Relaxed structures: CaPd2Sb

In CaPd2Sb, one Ca atom in 8 was replaced by La or Ta. All runs used one cell of 32 atoms, in which the atoms and the lattice relaxed.

La substituting for Ca in CaPd2Sb (Pnma), 1 in 8, relaxed in r2SCAN:
32
Lattice="-0.0076 7.1917 6.1424 -0.0076 -7.1917 6.1424 7.6706 0 6.1328" pbc="T T T"
Pd 1.353 -0.364 2.653
Sb 0.941 1.805 4.079
Ca 0.193 -1.798 5.143
Ca 0.168 5.394 5.144
Pd 2.496 -3.983 5.68
Pd 2.496 0.387 5.68
Pd 2.487 3.255 5.666
Pd 5.142 -0.354 6.656
Sb 2.827 -1.798 7.097
Sb 2.881 5.394 7.183
Ca 3.631 -5.446 8.214
Sb 6.766 -1.798 8.167
Ca 3.631 1.85 8.214
Pd 1.343 -3.227 8.783
Pd 1.343 -0.369 8.783
Pd 1.346 3.96 8.795
Pd 6.298 -3.953 9.637
Pd 6.298 0.357 9.637
Pd 6.31 3.22 9.628
La 4.023 -1.798 10.177
Sb 0.934 1.79 10.222
Ca 4.038 5.394 10.226
Sb 4.792 -5.411 11.277
Sb 4.792 1.815 11.277
Pd 2.479 0.341 11.808
Pd 5.201 -3.223 12.701
Pd 5.201 -0.373 12.701
Pd 5.134 3.95 12.799
Ca 7.468 -5.405 13.268
Ca 7.468 1.809 13.268
Sb 6.705 -1.798 14.349
Pd 6.302 0.376 15.77

La substituting for Ca in CaPd2Sb (Pnma), 1 in 8, relaxed in PBEsol:
32
Lattice="-0.0053 7.163 6.091 -0.0053 -7.163 6.091 7.5563 0 6.0842" pbc="T T T"
Pd 1.351 -0.366 2.641
Sb 0.913 1.794 4.044
Ca 0.18 -1.791 5.101
Ca 0.153 5.372 5.103
Pd 2.444 -3.97 5.646
Pd 2.444 0.388 5.646
Pd 2.444 3.243 5.614
Pd 5.076 -0.355 6.601
Sb 2.791 -1.791 7.036
Sb 2.851 5.372 7.112
Sb 6.681 -1.791 8.105
Ca 3.587 -5.424 8.151
Ca 3.587 1.842 8.151
Pd 1.343 -3.211 8.73
Pd 1.343 -0.37 8.73
Pd 1.345 3.948 8.732
Pd 6.202 3.205 9.536
Pd 6.192 -3.938 9.551
Pd 6.192 0.356 9.551
La 3.961 -1.791 10.082
Sb 0.907 1.788 10.135
Ca 3.968 5.372 10.138
Sb 4.713 -5.391 11.19
Sb 4.713 1.81 11.19
Pd 2.438 0.339 11.705
Pd 5.138 -3.207 12.584
Pd 5.138 -0.374 12.584
Pd 5.071 3.936 12.692
Ca 7.372 -5.383 13.159
Ca 7.372 1.801 13.159
Sb 6.621 -1.791 14.232
Pd 6.197 0.377 15.627

Ta substituting for Ca in CaPd2Sb (Pnma), 1 in 8, relaxed in r2SCAN:
32
Lattice="-0.0746 7.1304 5.9842 -0.0746 -7.1304 5.9842 7.7185 0 5.8885" pbc="T T T"
Pd 1.513 -0.402 2.57
Sb 0.862 1.69 4
Pd 2.719 3.356 4.987
Ca 0.191 5.348 4.979
Ca 0.205 -1.783 5.112
Pd 2.42 -3.903 5.664
Pd 2.42 0.338 5.664
Pd 5.169 -0.35 6.579
Sb 2.944 5.348 6.802
Sb 2.944 -1.783 7.262
Sb 6.897 -1.783 7.925
Ca 3.53 -5.393 7.991
Ca 3.53 1.827 7.991
Pd 1.141 -3.241 8.502
Pd 1.141 -0.324 8.502
Pd 1.438 3.967 8.554
Pd 6.317 3.104 9.258
Pd 5.906 -3.717 9.444
Pd 5.906 0.151 9.444
Ta 4.121 -1.783 9.91
Sb 0.787 1.875 9.985
Ca 3.993 5.348 10.009
Sb 4.688 -5.524 10.948
Sb 4.688 1.958 10.948
Pd 2.644 0.209 10.972
Pd 5.163 -3.166 12.14
Pd 5.163 -0.399 12.14
Pd 5.094 3.915 12.563
Ca 7.372 -5.437 12.857
Ca 7.372 1.871 12.857
Sb 6.588 -1.783 13.908
Pd 6.242 0.461 15.243

Ta substituting for Ca in CaPd2Sb (Pnma), 1 in 8, relaxed in PBEsol:
32
Lattice="-0.0684 7.1039 5.9784 -0.0684 -7.1039 5.9784 7.5362 0 5.8884" pbc="T T T"
Pd 1.463 -0.4 2.587
Sb 0.813 1.681 3.995
Ca 0.14 5.328 4.993
Ca 0.184 -1.776 5.092
Pd 2.609 3.335 5.054
Pd 2.353 -3.895 5.658
Pd 2.353 0.343 5.658
Pd 5.084 -0.35 6.535
Sb 2.878 5.328 6.828
Sb 2.895 -1.776 7.203
Sb 6.722 -1.776 7.948
Ca 3.471 -5.367 7.981
Ca 3.471 1.815 7.981
Pd 1.187 -3.212 8.561
Pd 1.187 -0.34 8.561
Pd 1.395 3.952 8.566
Pd 6.141 3.106 9.214
Pd 5.8 -3.735 9.416
Pd 5.8 0.183 9.416
Ta 3.943 -1.776 9.895
Sb 0.745 1.871 9.973
Ca 3.894 5.328 9.989
Sb 4.58 -5.491 10.937
Sb 4.58 1.939 10.937
Pd 2.54 0.217 11.032
Pd 5.062 -3.153 12.112
Pd 5.062 -0.399 12.112
Pd 5.016 3.902 12.514
Ca 7.242 -5.402 12.851
Ca 7.242 1.85 12.851
Sb 6.469 -1.776 13.882
Pd 6.072 0.446 15.192
